Relaxed structures: Al2Te3

In Al2Te3, every Al atom was replaced by Sc, Ga or In. Each began in the structure of Al2Te3, and the atoms and the lattice relaxed within its symmetry.

Al2Te3 (I41md), relaxed in vdW-DF2 (VASP):
{"group": "I4_1md", "cell": {"a": 7.964, "c": 12.251}, "sites": [["Al", "8b", 0, 0.2305, 0.7498], ["Te", "4a", 0, 0, 0.3721], ["Te", "8b", 0, 0.2466, 0.9705]]}

Ga2Te3 (I41md), relaxed in vdW-DF2 (VASP):
{"group": "I4_1md", "cell": {"a": 8.032, "c": 12.34}, "sites": [["Ga", "8b", 0, 0.2321, 0.7501], ["Te", "4a", 0, 0, 0.3694], ["Te", "8b", 0, 0.2449, 0.9716]]}

In2Te3 (I41md), relaxed in vdW-DF2 (VASP):
{"group": "I4_1md", "cell": {"a": 8.439, "c": 13.089}, "sites": [["In", "8b", 0, 0.2343, 0.7506], ["Te", "4a", 0, 0, 0.3652], ["Te", "8b", 0, 0.2401, 0.9732]]}

Ga2Te3 (I41md), held on the lattice of Al2Te3, relaxed in PBEsol (GPAW):
{"group": "I4_1md", "cell": {"a": 7.665, "c": 11.755}, "sites": [["Ga", "8b", 0, 0.2313, 0.7497], ["Te", "4a", 0, 0, 0.3673], ["Te", "8b", 0, 0.242, 0.973]]}

Ga2Te3 (I41md), held on the lattice of Al2Te3, relaxed in vdW-DF2 (VASP):
{"group": "I4_1md", "cell": {"a": 7.963, "c": 12.251}, "sites": [["Ga", "8b", 0, 0.2325, 0.7502], ["Te", "4a", 0, 0, 0.3672], ["Te", "8b", 0, 0.2431, 0.9726]]}

Ga2Te3 (I41md), held on the lattice of Al2Te3, relaxed in r2SCAN (VASP):
{"group": "I4_1md", "cell": {"a": 7.754, "c": 11.931}, "sites": [["Ga", "8b", 0, 0.2315, 0.75], ["Te", "4a", 0, 0, 0.3715], ["Te", "8b", 0, 0.2465, 0.9706]]}
